Orthorhombic Ca3ZnO4 from first principles

Ca3ZnO4 was modelled from BaO (P42/mnm) by replacing 25% of the Ba by Sr in an ordered pattern, then replacing Sr by Zn, then replacing Ba by Ca.

How was it computed?
VASP relaxed the cell in HSE06, with PBE PAW potentials (O, Ca_sv, Zn), a 520 eV cutoff, Gaussian smearing of 0.02 eV, 25% exact exchange screened at 0.2 1/Å, and energies, forces and stresses corrected to twice the k-points along each axis by r2SCAN's change. A copy was also relaxed with r2SCAN (VASP) and the machine-learned potential MACE-MPA-0.

Computing times, on virtual CPUs of a shared Intel Xeon server
Method | k-points | One run
HSE06 (VASP) | 2×2×4 | 11 min on 2 CPUs
r2SCAN (VASP) | 4×4×7 | 3.7 min on 2 CPUs
DD-r2SCANH (VASP) | 2×2×4 | 2.6 min on 4 CPUs
G0W0@r2SCAN (VASP) | 2×2×4 | 11 min on 16 CPUs
evGW0@r2SCAN (VASP) | 2×2×4 | 5.4 min on 16 CPUs
G0W0+BSE (VASP) | 4×4×7 | 8.5 min on 16 CPUs
MACE-MPA-0 | n/a | under 1 s on 1 CPU
One run is the wall time to compute the 8-atom cell from scratch, at fixed geometry with those k-points, plus any analysis of its bands, orbitals and charges, which differs between methods. One run of DD-r2SCANH (VASP) leaves out the run for its permittivity. Semilocal runs correct the energies, forces and stresses of HSE06 (VASP) for a coarse k-mesh, and a single run's time leaves them out. The time of a method with +BSE in its name includes its semilocal bands and screening, but not the run whose gap it borrows.

Optical values are for the mean permittivity over polarisations, from direct transitions, broadened by 0.1 eV or more, and lack excitons, local fields and phonons. They have a k-mesh of their own (8×8×12), which can leave them a few per cent off. For HSE06 they come from its own bands, often on a coarser mesh. The onset of absorption is not the band gap. In tests on known crystals, it was typically 23% too low in PBEsol and 8% too low in r2SCAN, but 9% too high with the hybrid HSE06. The HSE06 k-mesh is coarse, which can put its gap about 0.1 eV off.

Where are the atoms?
The crystal is orthorhombic (Amm2). Its primitive cell in fractional coordinates:
a, b, c = 6.075, 6.075, 3.644 Å; α, β, γ = 90°, 90°, 93.37°
O 0.1932 0.8449 0
O 0.8449 0.1932 0
O 0.6767 0.6767 0.5
O 0.2967 0.2967 0.5
Zn 0.1771 0.1771 0
Ca 0.8242 0.8242 0
Ca 0.3082 0.6792 0.5
Ca 0.6792 0.3082 0.5

What is known of its stability?
At 0 K, PBEsol in the program VASP finds no imaginary vibration at the zone centre.

What does the calculation predict?
Band gap (eV): HSE06 gives 3.82, r2SCAN gives 2.72
Formation energy (eV/atom): HSE06 gives −2.486, r2SCAN gives −2.631, MACE-MPA-0 gives −2.551
Volume per atom (Å³): HSE06 gives 16.78, r2SCAN gives 16.71, MACE-MPA-0 gives 17.27
Onset of strong absorption (10 per μm), in eV: HSE06 gives 4.96, r2SCAN gives 3.92

In HSE06 the gap is indirect; the valence edge is mainly O p. The self-consistent evGW0@r2SCAN in the program VASP gives a band gap of 4.27 eV. The hybrid DD-r2SCANH in the program VASP disagrees on the band gap, giving 5.00 eV. Excitons were added by the Bethe-Salpeter equation (G0W0+BSE, in VASP), on r2SCAN bands moved rigidly to the gap of G0W0@r2SCAN. The equation's k-mesh and limited bands can put its refractive index 5% off, or 10% near the absorption edge. Too narrow a borrowed gap puts the excitons too low by as much, and an index too high. In G0W0+BSE, the mean refractive index at 589 nm is 1.93.